Relaxed structures: Ta2Si

In Ta2Si, one Ta atom in 16 was replaced by Al, Zn or Ga. All runs used one cell of 24 atoms, in which the atoms and the lattice relaxed.

Ta2Si (I4/mcm), relaxed in optPBE-vdW (VASP):
{"group": "I4/mcm", "cell": {"a": 6.205, "c": 5.102}, "sites": [["Si", "4a", 0, 0, 0.25], ["Ta", "8h", 0.1631, 0.3369, 0]]}

Al substituting for Ta in Ta2Si (I4/mcm), 1 in 16, relaxed in r2SCAN (our DFT code):
{"group": "Imm2", "cell": {"a": 8.781, "b": 10.03, "c": 8.681}, "sites": [["Al", "2a", 0, 0, 0.6515], ["Si", "8e", 0.2471, 0.3745, 0.2512], ["Si", "8e", 0.2498, 0.3749, 0.7504], ["Ta", "2a", 0, 0, 0.3366], ["Ta", "2b", 0, 0.5, 0.339], ["Ta", "2b", 0, 0.5, 0.6654], ["Ta", "4c", 0.1598, 0.5, 0.9983], ["Ta", "4c", 0.163, 0, 0.9994], ["Ta", "4d", 0, 0.2455, 0.8338], ["Ta", "4d", 0, 0.2491, 0.1632], ["Ta", "8e", 0.1601, 0.2461, 0.5029]]}

Al substituting for Ta in Ta2Si (I4/mcm), 1 in 16, relaxed in PBEsol (our DFT code):
{"group": "Imm2", "cell": {"a": 8.744, "b": 10.007, "c": 8.639}, "sites": [["Al", "2a", 0, 0, 0.6503], ["Si", "8e", 0.247, 0.3746, 0.2514], ["Si", "8e", 0.2497, 0.3749, 0.7505], ["Ta", "2a", 0, 0, 0.3361], ["Ta", "2b", 0, 0.5, 0.3396], ["Ta", "2b", 0, 0.5, 0.6651], ["Ta", "4c", 0.159, 0.5, 0.9985], ["Ta", "4c", 0.1625, 0, 0.9997], ["Ta", "4d", 0, 0.2453, 0.8341], ["Ta", "4d", 0, 0.2491, 0.1628], ["Ta", "8e", 0.1599, 0.2462, 0.5028]]}

Al substituting for Ta in Ta2Si (I4/mcm), 1 in 16, relaxed in optPBE-vdW (VASP):
{"group": "Imm2", "cell": {"a": 8.849, "b": 10.127, "c": 8.734}, "sites": [["Al", "2a", 0, 0, 0.6489], ["Si", "8e", 0.2467, 0.3746, 0.2515], ["Si", "8e", 0.2496, 0.3749, 0.7504], ["Ta", "2a", 0, 0, 0.3359], ["Ta", "2b", 0, 0.5, 0.34], ["Ta", "2b", 0, 0.5, 0.6654], ["Ta", "4c", 0.1588, 0.5, 0.9984], ["Ta", "4c", 0.1622, 0, 0.9995], ["Ta", "4d", 0, 0.2446, 0.8341], ["Ta", "4d", 0, 0.2491, 0.1628], ["Ta", "8e", 0.1596, 0.2458, 0.5031]]}

Al substituting for Ta in Ta2Si (I4/mcm), 1 in 16, relaxed in r2SCAN+SOC (our DFT code):
{"group": "Imm2", "cell": {"a": 8.776, "b": 10.03, "c": 8.679}, "sites": [["Al", "2a", 0, 0, 0.652], ["Si", "8e", 0.2469, 0.3746, 0.2511], ["Si", "8e", 0.2499, 0.3749, 0.7504], ["Ta", "2a", 0, 0, 0.3373], ["Ta", "2b", 0, 0.5, 0.3394], ["Ta", "2b", 0, 0.5, 0.6658], ["Ta", "4c", 0.1597, 0.5, 0.9984], ["Ta", "4c", 0.163, 0, 0.9993], ["Ta", "4d", 0, 0.2452, 0.8337], ["Ta", "4d", 0, 0.2491, 0.1629], ["Ta", "8e", 0.1604, 0.2463, 0.5027]]}

Al substituting for Ta in Ta2Si (I4/mcm), 1 in 16, relaxed in HISS (our DFT code):
{"group": "Imm2", "cell": {"a": 8.761, "b": 9.982, "c": 8.658}, "sites": [["Al", "2a", 0, 0, 0.6506], ["Si", "8e", 0.2466, 0.3744, 0.2511], ["Si", "8e", 0.2499, 0.375, 0.7505], ["Ta", "2a", 0, 0, 0.3367], ["Ta", "2b", 0, 0.5, 0.338], ["Ta", "2b", 0, 0.5, 0.6664], ["Ta", "4c", 0.1606, 0.5, 0.9979], ["Ta", "4c", 0.1639, 0, 0.9991], ["Ta", "4d", 0, 0.2454, 0.8329], ["Ta", "4d", 0, 0.2487, 0.1642], ["Ta", "8e", 0.1606, 0.246, 0.5034]]}

Al substituting for Ta in Ta2Si (I4/mcm), 1 in 16, relaxed in HSE06 (our DFT code):
{"group": "Imm2", "cell": {"a": 8.785, "b": 10.023, "c": 8.679}, "sites": [["Al", "2a", 0, 0, 0.6498], ["Si", "8e", 0.2465, 0.3744, 0.2513], ["Si", "8e", 0.2498, 0.375, 0.7505], ["Ta", "2a", 0, 0, 0.3361], ["Ta", "2b", 0, 0.5, 0.3384], ["Ta", "2b", 0, 0.5, 0.6663], ["Ta", "4c", 0.1602, 0.5, 0.998], ["Ta", "4c", 0.1636, 0, 0.9992], ["Ta", "4d", 0, 0.2451, 0.833], ["Ta", "4d", 0, 0.2488, 0.1639], ["Ta", "8e", 0.1604, 0.2458, 0.5035]]}

Zn substituting for Ta in Ta2Si (I4/mcm), 1 in 16, relaxed in r2SCAN (our DFT code):
{"group": "Imm2", "cell": {"a": 8.787, "b": 10.028, "c": 8.678}, "sites": [["Si", "8e", 0.248, 0.3745, 0.2509], ["Si", "8e", 0.2498, 0.3748, 0.7506], ["Ta", "2a", 0, 0, 0.3374], ["Ta", "2b", 0, 0.5, 0.3385], ["Ta", "2b", 0, 0.5, 0.6661], ["Ta", "4c", 0.1583, 0.5, 0.9979], ["Ta", "4c", 0.1631, 0, 0.0007], ["Ta", "4d", 0, 0.2458, 0.8343], ["Ta", "4d", 0, 0.249, 0.1636], ["Ta", "8e", 0.16, 0.2466, 0.5023], ["Zn", "2a", 0, 0, 0.6499]]}

Zn substituting for Ta in Ta2Si (I4/mcm), 1 in 16, relaxed in PBEsol (our DFT code):
{"group": "Imm2", "cell": {"a": 8.747, "b": 9.999, "c": 8.638}, "sites": [["Si", "8e", 0.2481, 0.3748, 0.251], ["Si", "8e", 0.2497, 0.3747, 0.7506], ["Ta", "2a", 0, 0, 0.3372], ["Ta", "2b", 0, 0.5, 0.3393], ["Ta", "2b", 0, 0.5, 0.6657], ["Ta", "4c", 0.1576, 0.5, 0.998], ["Ta", "4c", 0.1625, 0, 0.001], ["Ta", "4d", 0, 0.2455, 0.8345], ["Ta", "4d", 0, 0.2492, 0.1631], ["Ta", "8e", 0.1597, 0.2467, 0.5022], ["Zn", "2a", 0, 0, 0.6493]]}

Zn substituting for Ta in Ta2Si (I4/mcm), 1 in 16, relaxed in optPBE-vdW (VASP):
{"group": "Imm2", "cell": {"a": 8.857, "b": 10.125, "c": 8.734}, "sites": [["Si", "8e", 0.2475, 0.3746, 0.2515], ["Si", "8e", 0.2496, 0.3746, 0.7507], ["Ta", "2a", 0, 0, 0.3356], ["Ta", "2b", 0, 0.5, 0.3399], ["Ta", "2b", 0, 0.5, 0.6663], ["Ta", "4c", 0.1574, 0.5, 0.9981], ["Ta", "4c", 0.1622, 0, 0.0008], ["Ta", "4d", 0, 0.2449, 0.8346], ["Ta", "4d", 0, 0.2493, 0.163], ["Ta", "8e", 0.1594, 0.2463, 0.5026], ["Zn", "2a", 0, 0, 0.646]]}

Zn substituting for Ta in Ta2Si (I4/mcm), 1 in 16, relaxed in r2SCAN+SOC (our DFT code):
{"group": "Imm2", "cell": {"a": 8.778, "b": 10.031, "c": 8.677}, "sites": [["Si", "8e", 0.248, 0.3745, 0.2507], ["Si", "8e", 0.2499, 0.3748, 0.7507], ["Ta", "2a", 0, 0, 0.3382], ["Ta", "2b", 0, 0.5, 0.3388], ["Ta", "2b", 0, 0.5, 0.6658], ["Ta", "4c", 0.1584, 0.5, 0.998], ["Ta", "4c", 0.1631, 0, 0.0007], ["Ta", "4d", 0, 0.246, 0.8344], ["Ta", "4d", 0, 0.2488, 0.1633], ["Ta", "8e", 0.1601, 0.2468, 0.502], ["Zn", "2a", 0, 0, 0.6507]]}

Zn substituting for Ta in Ta2Si (I4/mcm), 1 in 16, relaxed in HISS (our DFT code):
{"group": "Imm2", "cell": {"a": 8.767, "b": 9.99, "c": 8.655}, "sites": [["Si", "8e", 0.2476, 0.3741, 0.2508], ["Si", "8e", 0.2499, 0.3749, 0.7506], ["Ta", "2a", 0, 0, 0.3375], ["Ta", "2b", 0, 0.5, 0.3369], ["Ta", "2b", 0, 0.5, 0.6667], ["Ta", "4c", 0.1593, 0.5, 0.9976], ["Ta", "4c", 0.1641, 0, 0.0005], ["Ta", "4d", 0, 0.2464, 0.8336], ["Ta", "4d", 0, 0.2486, 0.1647], ["Ta", "8e", 0.1605, 0.2468, 0.5024], ["Zn", "2a", 0, 0, 0.6505]]}

Zn substituting for Ta in Ta2Si (I4/mcm), 1 in 16, relaxed in HSE06 (our DFT code):
{"group": "Imm2", "cell": {"a": 8.791, "b": 10.028, "c": 8.677}, "sites": [["Si", "8e", 0.2476, 0.3742, 0.2511], ["Si", "8e", 0.2499, 0.3748, 0.7506], ["Ta", "2a", 0, 0, 0.3367], ["Ta", "2b", 0, 0.5, 0.3376], ["Ta", "2b", 0, 0.5, 0.6668], ["Ta", "4c", 0.1589, 0.5, 0.9977], ["Ta", "4c", 0.1637, 0, 0.0006], ["Ta", "4d", 0, 0.2461, 0.8338], ["Ta", "4d", 0, 0.2488, 0.1644], ["Ta", "8e", 0.1603, 0.2466, 0.5026], ["Zn", "2a", 0, 0, 0.6492]]}

Ga substituting for Ta in Ta2Si (I4/mcm), 1 in 16, relaxed in r2SCAN (our DFT code):
{"group": "Imm2", "cell": {"a": 8.811, "b": 10.019, "c": 8.673}, "sites": [["Ga", "2a", 0, 0, 0.6438], ["Si", "8e", 0.2453, 0.3741, 0.2518], ["Si", "8e", 0.2497, 0.3749, 0.7511], ["Ta", "2a", 0, 0, 0.3353], ["Ta", "2b", 0, 0.5, 0.3398], ["Ta", "2b", 0, 0.5, 0.6669], ["Ta", "4c", 0.158, 0.5, 0.9981], ["Ta", "4c", 0.1636, 0, 0], ["Ta", "4d", 0, 0.2435, 0.8326], ["Ta", "4d", 0, 0.2483, 0.163], ["Ta", "8e", 0.1601, 0.2461, 0.5038]]}

Ga substituting for Ta in Ta2Si (I4/mcm), 1 in 16, relaxed in PBEsol (our DFT code):
{"group": "Imm2", "cell": {"a": 8.772, "b": 9.994, "c": 8.633}, "sites": [["Ga", "2a", 0, 0, 0.643], ["Si", "8e", 0.2454, 0.3743, 0.2519], ["Si", "8e", 0.2496, 0.3748, 0.7511], ["Ta", "2a", 0, 0, 0.335], ["Ta", "2b", 0, 0.5, 0.3404], ["Ta", "2b", 0, 0.5, 0.6665], ["Ta", "4c", 0.1573, 0.5, 0.9982], ["Ta", "4c", 0.163, 0, 0.0004], ["Ta", "4d", 0, 0.2435, 0.833], ["Ta", "4d", 0, 0.2485, 0.1626], ["Ta", "8e", 0.1599, 0.2463, 0.5036]]}

Ga substituting for Ta in Ta2Si (I4/mcm), 1 in 16, relaxed in optPBE-vdW (VASP):
{"group": "Imm2", "cell": {"a": 8.883, "b": 10.119, "c": 8.726}, "sites": [["Ga", "2a", 0, 0, 0.6409], ["Si", "8e", 0.2448, 0.3741, 0.2521], ["Si", "8e", 0.2495, 0.3748, 0.7512], ["Ta", "2a", 0, 0, 0.334], ["Ta", "2b", 0, 0.5, 0.3408], ["Ta", "2b", 0, 0.5, 0.6669], ["Ta", "4c", 0.157, 0.5, 0.9982], ["Ta", "4c", 0.1628, 0, 0.0001], ["Ta", "4d", 0, 0.2427, 0.8329], ["Ta", "4d", 0, 0.2483, 0.1626], ["Ta", "8e", 0.1596, 0.2461, 0.5041]]}

Ga substituting for Ta in Ta2Si (I4/mcm), 1 in 16, relaxed in r2SCAN+SOC (our DFT code):
{"group": "Imm2", "cell": {"a": 8.804, "b": 10.021, "c": 8.671}, "sites": [["Ga", "2a", 0, 0, 0.6447], ["Si", "8e", 0.2452, 0.3742, 0.2516], ["Si", "8e", 0.2497, 0.3749, 0.7511], ["Ta", "2a", 0, 0, 0.3361], ["Ta", "2b", 0, 0.5, 0.3402], ["Ta", "2b", 0, 0.5, 0.667], ["Ta", "4c", 0.158, 0.5, 0.9983], ["Ta", "4c", 0.1636, 0, 0], ["Ta", "4d", 0, 0.2434, 0.8326], ["Ta", "4d", 0, 0.2483, 0.1627], ["Ta", "8e", 0.1604, 0.2462, 0.5035]]}

Ga substituting for Ta in Ta2Si (I4/mcm), 1 in 16, relaxed in HISS (our DFT code):
{"group": "Imm2", "cell": {"a": 8.788, "b": 9.973, "c": 8.649}, "sites": [["Ga", "2a", 0, 0, 0.6439], ["Si", "8e", 0.2448, 0.3739, 0.2517], ["Si", "8e", 0.2497, 0.375, 0.7511], ["Ta", "2a", 0, 0, 0.3354], ["Ta", "2b", 0, 0.5, 0.3388], ["Ta", "2b", 0, 0.5, 0.668], ["Ta", "4c", 0.1589, 0.5, 0.9977], ["Ta", "4c", 0.1645, 0, 0.9997], ["Ta", "4d", 0, 0.2436, 0.8319], ["Ta", "4d", 0, 0.2479, 0.1639], ["Ta", "8e", 0.1606, 0.246, 0.5041]]}

Ga substituting for Ta in Ta2Si (I4/mcm), 1 in 16, relaxed in HSE06 (our DFT code):
{"group": "Imm2", "cell": {"a": 8.813, "b": 10.017, "c": 8.671}, "sites": [["Ga", "2a", 0, 0, 0.6427], ["Si", "8e", 0.2448, 0.3739, 0.2519], ["Si", "8e", 0.2496, 0.3749, 0.7511], ["Ta", "2a", 0, 0, 0.3346], ["Ta", "2b", 0, 0.5, 0.3392], ["Ta", "2b", 0, 0.5, 0.6678], ["Ta", "4c", 0.1585, 0.5, 0.9977], ["Ta", "4c", 0.1642, 0, 0.9998], ["Ta", "4d", 0, 0.2434, 0.8321], ["Ta", "4d", 0, 0.2481, 0.1637], ["Ta", "8e", 0.1604, 0.2459, 0.5043]]}
